Relaxed structures: GeSe

In GeSe at 2 GPa, every Ge atom was replaced by Zn or Cd. Each began in the structure of GeSe, and the atoms and the lattice relaxed at 2 GPa within its symmetry.

GeSe (P63mc), at 2 GPa, relaxed in PBEsol (GPAW):
{"group": "P6_3mc", "cell": {"a": 4.647, "c": 5.585}, "sites": [["Ge", "2b", "1/3", "2/3", 0.9542], ["Se", "2b", "1/3", "2/3", 0.4218]]}

GeSe (P63mc), at 2 GPa, relaxed in LDA (SIESTA):
{"group": "P6_3mc", "cell": {"a": 4.664, "c": 5.617}, "sites": [["Ge", "2b", "1/3", "2/3", 0.9536], ["Se", "2b", "1/3", "2/3", 0.4224]]}

ZnSe (P63mc), at 2 GPa, relaxed in r2SCAN (VASP):
{"group": "P6_3mc", "cell": {"a": 3.962, "c": 6.513}, "sites": [["Se", "2b", "1/3", "2/3", 0.3748], ["Zn", "2b", "1/3", "2/3", 0.0012]]}

ZnSe (P63mc), at 2 GPa, relaxed in LDA (SIESTA):
{"group": "P6_3mc", "cell": {"a": 3.929, "c": 6.461}, "sites": [["Se", "2b", "1/3", "2/3", 0.375], ["Zn", "2b", "1/3", "2/3", 0.001]]}

CdSe (P63mc), at 2 GPa, relaxed in PBE (ABINIT):
{"group": "P6_3mc", "cell": {"a": 4.325, "c": 7.063}, "sites": [["Cd", "2b", "1/3", "2/3", 0.0003], ["Se", "2b", "1/3", "2/3", 0.3757]]}

CdSe (P63mc), at 2 GPa, relaxed in LDA (SIESTA):
{"group": "P6_3mc", "cell": {"a": 4.237, "c": 6.913}, "sites": [["Cd", "2b", "1/3", "2/3", 0.0002], ["Se", "2b", "1/3", "2/3", 0.3758]]}
